HgInCl (F-43m)

This crystal was derived from HgInI (F-43m) by replacing I by Cl.

Method
The geometry is from HSE06 (VASP, 450 eV cutoff) under symmetry constraints. Single-point runs followed with RPA@r2SCAN (VASP). Values from r2SCAN (VASP) follow a separate relaxation.

Computing times, on virtual CPUs of a shared Intel Xeon server
Method | k-points | One run
HSE06 (VASP) | 4×4×4 | not given
r2SCAN (VASP) | 6×6×6 | not given
MS2 (GPAW) | 6×6×6 | 88 s on 2 CPUs
B1WC (VASP) | 3×3×3 | not given
RPA@r2SCAN (VASP) | n/a | not given
One run is the wall time to compute the 3-atom cell from scratch, at fixed geometry with those k-points, plus any analysis of its bands, orbitals and charges, which differs between methods. Semilocal runs correct the energies, forces and stresses of HSE06 (VASP) for a coarse k-mesh, and a single run's time leaves them out. The RPA's time for a cell covers about twenty starts of its program, on the primitive cell and several k-meshes, which count as one run.

A machine-learned potential finds that this structure, once disturbed, distorts and gains at least 33 meV per atom. Spin-orbit coupling is left out of the properties listed below, though the crystal holds Hg. The RPA's numerical error is about 5 meV per atom in a crystal with a clear gap and 15 in one without, or at times three times that, so it doesn't resolve smaller differences.

Structure
The crystal is cubic (F-43m). Its primitive cell in extended XYZ format, in Å:
3
Lattice="0 3.7057 3.7057 3.7057 0 3.7057 3.7057 3.7057 0" pbc="T T T"
In 5.558 5.558 5.558
Cl 3.706 3.706 3.706
Hg 0 0 0

Stability
At 0 K, PBEsol in the program Quantum ESPRESSO finds almost no stiffness against one strain, though vdW-DF2 in the program VASP finds no imaginary vibration at the zone centre.

Properties
Property | HSE06 | r2SCAN | RPA@r2SCAN
Band gap (eV) | 0.65 | 0.30 | n/a
Formation energy (eV/atom) | −0.472 | −0.538 | −0.499
Volume per atom (Å³) | 33.92 | 32.18 | n/a
Harmonic-mean electron mass (m_e) | n/a | 0.576 | n/a

In HSE06 the valence edge is mainly In s and Hg s; the conduction edge is mainly In p and Hg p. vdW-DF2 typically makes a semiconductor's gap 1.0 eV too narrow. VdW-DF2 in the program VASP disagrees on the band gap, giving 1.33 eV. LDA in the program GPAW disagrees on the volume per atom, giving 28.28 Å³.